Relaxed structures: In2AlAs3

One point defect at a time was put into In2AlAs3: Al vacancy (site 1 of 2); As vacancy (site 1 of 6). The perfect cell has 48 atoms. Its lattice was held, and the atoms relaxed.

A neutral Al vacancy (site 1 of 2) in In2AlAs3 (P3m1), 48-atom cell, spin-polarized, relaxed in PBE:
{"group": "P3m1", "cell": {"a": 8.528, "c": 20.95}, "sites": [["Al", "1b", "1/3", "2/3", 0.6735], ["Al", "3d", 0.0014, 0.5007, 0.8261], ["Al", "3d", 0.3277, 0.1638, 0.6757], ["As", "1a", 0, 0, 0.2085], ["As", "1a", 0, 0, 0.7158], ["As", "1b", "1/3", "2/3", 0.0358], ["As", "1b", "1/3", "2/3", 0.5549], ["As", "1c", "2/3", "1/3", 0.3842], ["As", "1c", "2/3", "1/3", 0.8605], ["As", "3d", 0.1666, 0.3332, 0.3821], ["As", "3d", 0.1717, 0.3434, 0.8602], ["As", "3d", 0.3304, 0.1652, 0.5566], ["As", "3d", 0.3326, 0.1663, 0.0347], ["As", "3d", 0.5003, 0.0006, 0.7074], ["As", "3d", 0.5004, 0.0009, 0.209], ["In", "1a", 0, 0, 0.3361], ["In", "1b", "1/3", "2/3", 0.163], ["In", "1c", "2/3", "1/3", 0.5127], ["In", "1c", "2/3", "1/3", 0.9882], ["In", "3d", 0.1665, 0.333, 0.5097], ["In", "3d", 0.1668, 0.3336, 0.9864], ["In", "3d", 0.3332, 0.1666, 0.162], ["In", "3d", 0.5007, 0.0015, 0.3366]]}

A neutral As vacancy (site 1 of 6) in In2AlAs3 (P3m1), 48-atom cell, spin-polarized, relaxed in PBE:
{"group": "P3m1", "cell": {"a": 8.528, "c": 20.95}, "sites": [["Al", "1b", "1/3", "2/3", 0.8271], ["Al", "1c", "2/3", "1/3", 0.6757], ["Al", "3d", 0.1669, 0.3339, 0.6746], ["Al", "3d", 0.3629, 0.1814, 0.8306], ["As", "1a", 0, 0, 0.3826], ["As", "1b", "1/3", "2/3", 0.2019], ["As", "1b", "1/3", "2/3", 0.7092], ["As", "1c", "2/3", "1/3", 0.0364], ["As", "1c", "2/3", "1/3", 0.5564], ["As", "3d", 0.0023, 0.5011, 0.3815], ["As", "3d", 0.0047, 0.5024, 0.8682], ["As", "3d", 0.152, 0.3041, 0.0303], ["As", "3d", 0.1664, 0.3327, 0.5565], ["As", "3d", 0.3305, 0.1652, 0.7122], ["As", "3d", 0.3326, 0.1663, 0.2086], ["In", "1a", 0, 0, 0.5096], ["In", "1a", 0, 0, 0.9482], ["In", "1b", "1/3", "2/3", 0.3315], ["In", "1c", "2/3", "1/3", 0.1633], ["In", "3d", 0.001, 0.5005, 0.5094], ["In", "3d", 0.0093, 0.5046, 0.9985], ["In", "3d", 0.1633, 0.3266, 0.1591], ["In", "3d", 0.333, 0.1665, 0.3361]]}
